Tetragonal GeZr3O8 from first principles

GeZr3O8 was modelled from HfZr3O8 (I4/mmm; itself made from ZrO2 by substitution) by replacing Hf by Ge.

Structure relaxed by r2SCAN in our DFT code. Also run on that structure: the hybrid HSE06 (our DFT code). Relaxed separately: PBE (our DFT code) and the machine-learned potential MACE-MPA-0.

Computing times, on virtual CPUs of a shared Intel Xeon (Granite Rapids) server
Method | k-points | One run
r2SCAN (our DFT code) | 9×9×9 | 2.4 min on 1 CPU
r2SCAN (VASP) | 9×9×9 | not given
PBE (our DFT code) | 9×9×9 | 84 s on 1 CPU
r2SCAN (our DFT code, second run) | 9×9×9 | 62 s on 1 CPU
HSE06 (our DFT code) | 5×5×5 | 2.3 min on 2 CPUs
MACE-MPA-0 | n/a | under 1 s on 1 CPU
One run is the wall time to compute the 12-atom cell from scratch, at fixed geometry with those k-points, plus any analysis of its bands, orbitals and charges, which differs between methods.

A machine-learned potential finds that this structure, once disturbed, distorts and gains at least 260 meV per atom. The HSE06 k-mesh misses a band edge, which was reached by a step of 0.12 eV along the r2SCAN bands.

data_GeZr3O8
_symmetry_space_group_name_H-M 'I4/mmm'
_symmetry_Int_Tables_number 139
_cell_length_a 5.023
_cell_length_b 5.023
_cell_length_c 10.029
_cell_angle_alpha 90
_cell_angle_beta 90
_cell_angle_gamma 90
loop_
_atom_site_label
_atom_site_fract_x
_atom_site_fract_y
_atom_site_fract_z
O1 0.2425 0.2425 0.1222
Zr1 0 0.5 0.25
Zr2 0 0 0.5
Ge1 0 0 0

Zr has 8 O at 2.19 to 2.20 Å; Ge has 8 O at 2.11 Å.

Property | r2SCAN | HSE06 | PBE | MACE-MPA-0
Band gap (eV) | 0.29 | 1.15 | 0.00 | n/a
Formation energy (eV/atom) | −2.959 | n/a | −2.685 | −2.869
Volume per atom (Å³) | 10.54 | n/a | 10.80 | 10.95
Highest TO phonon at Γ (cm⁻¹) | n/a | n/a | 657 | 640

The r2SCAN gap is so narrow that the bands may be crossed or inverted.

At 0 K, PBE finds it unstable, with imaginary vibration at the zone centre (down to 528i cm⁻¹).